Relaxed structures: YbNi4P2

One point defect at a time was put into YbNi4P2: P vacancy; Ni-on-P antisite; Ni vacancy. The perfect cell has 28 atoms. Its lattice was held, and the atoms relaxed.

YbNi4P2 (P42/mnm), relaxed in r2SCAN:
{"group": "P4_2/mnm", "cell": {"a": 7.042, "c": 3.538}, "sites": [["Ni", "8i", 0.0831, 0.3354, 0.5], ["P", "4f", 0.2216, 0.7784, 0.5], ["Yb", "2a", 0, 0, 0]]}

YbNi4P2 (P42/mnm), relaxed in PBEsol:
{"group": "P4_2/mnm", "cell": {"a": 6.983, "c": 3.535}, "sites": [["Ni", "8i", 0.084, 0.3362, 0.5], ["P", "4f", 0.221, 0.779, 0.5], ["Yb", "2a", 0, 0, 0]]}

A neutral P vacancy in YbNi4P2 (P42/mnm), 28-atom cell, relaxed in r2SCAN:
{"group": "Imm2", "cell": {"a": 7.076, "b": 9.959, "c": 9.959}, "sites": [["Ni", "4d", 0, 0.2032, 0.622], ["Ni", "4d", 0, 0.2172, 0.3712], ["Ni", "4d", 0, 0.2887, 0.1287], ["Ni", "4d", 0, 0.2899, 0.8764], ["Ni", "8e", 0.2421, 0.37, 0.7098], ["Ni", "8e", 0.2482, 0.1254, 0.7903], ["P", "2a", 0, 0, 0.7276], ["P", "2b", 0, 0.5, 0.2173], ["P", "2b", 0, 0.5, 0.7761], ["P", "8e", 0.2496, 0.2215, 0], ["Yb", "2a", 0, 0, 0.0239], ["Yb", "2b", 0, 0.5, 0.4974], ["Yb", "4c", 0.2423, 0, 0.491]]}

A neutral P vacancy in YbNi4P2 (P42/mnm), 28-atom cell, relaxed in PBEsol:
{"group": "Imm2", "cell": {"a": 7.07, "b": 9.876, "c": 9.876}, "sites": [["Ni", "4d", 0, 0.2054, 0.6229], ["Ni", "4d", 0, 0.2162, 0.3713], ["Ni", "4d", 0, 0.2885, 0.128], ["Ni", "4d", 0, 0.2892, 0.8757], ["Ni", "8e", 0.2452, 0.3712, 0.7107], ["Ni", "8e", 0.2488, 0.1254, 0.7896], ["P", "2a", 0, 0, 0.7268], ["P", "2b", 0, 0.5, 0.217], ["P", "2b", 0, 0.5, 0.7769], ["P", "8e", 0.2498, 0.221, 0.0001], ["Yb", "2a", 0, 0, 0.0213], ["Yb", "2b", 0, 0.5, 0.4979], ["Yb", "4c", 0.2421, 0, 0.4917]]}

A neutral Ni-on-P antisite in YbNi4P2 (P42/mnm), 28-atom cell, relaxed in r2SCAN:
{"group": "Imm2", "cell": {"a": 7.076, "b": 9.959, "c": 9.959}, "sites": [["Ni", "2a", 0, 0, 0.2771], ["Ni", "4d", 0, 0.2047, 0.6243], ["Ni", "4d", 0, 0.2165, 0.3731], ["Ni", "4d", 0, 0.287, 0.1296], ["Ni", "4d", 0, 0.2886, 0.877], ["Ni", "8e", 0.2389, 0.3703, 0.7084], ["Ni", "8e", 0.2488, 0.1253, 0.7903], ["P", "2a", 0, 0, 0.7244], ["P", "2b", 0, 0.5, 0.2188], ["P", "2b", 0, 0.5, 0.7791], ["P", "8e", 0.2498, 0.2789, 0.5003], ["Yb", "2a", 0, 0, 0.0088], ["Yb", "2b", 0, 0.5, 0.4982], ["Yb", "4c", 0.2458, 0, 0.495]]}

A neutral Ni-on-P antisite in YbNi4P2 (P42/mnm), 28-atom cell, relaxed in PBEsol:
{"group": "Imm2", "cell": {"a": 7.07, "b": 9.876, "c": 9.876}, "sites": [["Ni", "2a", 0, 0, 0.2781], ["Ni", "4d", 0, 0.2058, 0.6243], ["Ni", "4d", 0, 0.2172, 0.3732], ["Ni", "4d", 0, 0.2866, 0.1292], ["Ni", "4d", 0, 0.2879, 0.8768], ["Ni", "8e", 0.2397, 0.3707, 0.709], ["Ni", "8e", 0.249, 0.1253, 0.7895], ["P", "2a", 0, 0, 0.7239], ["P", "2b", 0, 0.5, 0.2183], ["P", "2b", 0, 0.5, 0.7801], ["P", "8e", 0.2497, 0.2794, 0.5002], ["Yb", "2a", 0, 0, 0.0082], ["Yb", "2b", 0, 0.5, 0.4986], ["Yb", "4c", 0.2458, 0, 0.4955]]}

A neutral Ni vacancy in YbNi4P2 (P42/mnm), 28-atom cell, relaxed in r2SCAN:
27
Lattice="0 0 7.0758 7.0423 0 3.5379 0 7.0423 3.5379" pbc="T T T"
Ni 0.593 2.373 1.746
Ni 2.372 0.592 1.785
Yb 7.036 0 3.538
Ni 4.097 1.152 3.538
P 1.967 1.978 3.538
Ni 1.182 4.104 3.538
Ni 2.372 0.592 5.291
P 5.477 1.572 5.301
Ni 0.593 2.373 5.33
Yb 3.499 3.524 5.327
P 1.565 5.494 5.296
Ni 4.137 1.135 7.076
P 1.969 1.924 7.076
Ni 5.903 2.945 7.076
P 5.056 5.094 7.076
Ni 2.868 5.857 7.076
Yb 0.008 7.039 7.076
Yb 3.499 3.524 8.824
Ni 6.477 4.671 8.835
Ni 4.672 6.445 8.84
P 5.477 1.572 8.851
P 1.565 5.494 8.856
Ni 5.859 2.938 10.614
P 5.104 5.062 10.614
Ni 2.944 5.91 10.614
Ni 6.477 4.671 12.392
Ni 4.672 6.445 12.387

A neutral Ni vacancy in YbNi4P2 (P42/mnm), 28-atom cell, relaxed in PBEsol:
27
Lattice="0 0 7.0703 6.9832 0 3.5352 0 6.9832 3.5352" pbc="T T T"
Ni 0.597 2.362 1.745
Ni 2.355 0.592 1.78
Yb 0.006 0 3.535
Yb 6.98 0 3.535
Ni 4.071 1.135 3.535
P 1.955 1.962 3.535
Ni 1.165 4.075 3.535
Ni 2.355 0.592 5.291
P 5.437 1.555 5.296
Ni 0.597 2.362 5.325
Yb 3.476 3.494 5.319
P 1.544 5.443 5.3
Ni 4.102 1.126 7.07
P 1.949 1.929 7.07
Ni 5.86 2.912 7.07
P 5.012 5.045 7.07
Ni 2.842 5.809 7.07
P 5.437 1.555 8.844
Yb 3.476 3.494 8.822
Ni 6.414 4.628 8.833
P 1.544 5.443 8.841
Ni 4.627 6.387 8.834
Ni 5.821 2.907 10.605
P 5.051 5.021 10.605
Ni 2.908 5.862 10.605
Ni 6.414 4.628 12.378
Ni 4.627 6.387 12.377
